Computed properties of Na3Ag2F5 (I4/mmm)

Na3Ag2F5 was built from Na3Li2F5 (I4/mmm; itself made from NaF by substitution) by replacing Li by Ag.

How was it computed?
We optimised the atoms and lattice with plane-wave PBEsol in VASP, keeping the symmetry. For comparison we relaxed it with the machine-learned potential SevenNet-l3i5.

Computing times, on virtual CPUs of a shared server
Method | k-points | One run
PBEsol (VASP) | 8×8×8 | 3.9 min on 4 CPUs
SevenNet-l3i5 | n/a | 1.1 s on 1 CPU
One run is the wall time to compute the 10-atom cell from scratch, at fixed geometry with those k-points, plus any analysis of its bands, orbitals and charges, which differs between methods.

A machine-learned potential finds that this structure, once disturbed, distorts and gains at least 8 meV per atom.

Where are the atoms?
data_Na3Ag2F5
_symmetry_space_group_name_H-M 'I4/mmm'
_symmetry_Int_Tables_number 139
_cell_length_a 3.339
_cell_length_b 3.339
_cell_length_c 23.869
_cell_angle_alpha 90
_cell_angle_beta 90
_cell_angle_gamma 90
loop_
_atom_site_label
_atom_site_fract_x
_atom_site_fract_y
_atom_site_fract_z
Ag1 0 0 0.295
F1 0 0 0.1897
F2 0 0 0.4034
F3 0 0 0
Na1 0 0 0.0959
Na2 0 0 0.5

Na has 6 F at 2.24 to 2.36 Å; Ag has 6 F at 2.39 to 2.59 Å.

What does the calculation predict?
Method | Band gap (eV) | Formation energy (eV/atom) | Volume per atom (Å³)
PBEsol | 0.14 | −1.966 | 13.31
SevenNet-l3i5 | n/a | −2.059 | 14.33

What is known of its stability?
At 0 K, SevenNet-l3i5 finds a vibration that is very soft or unstable.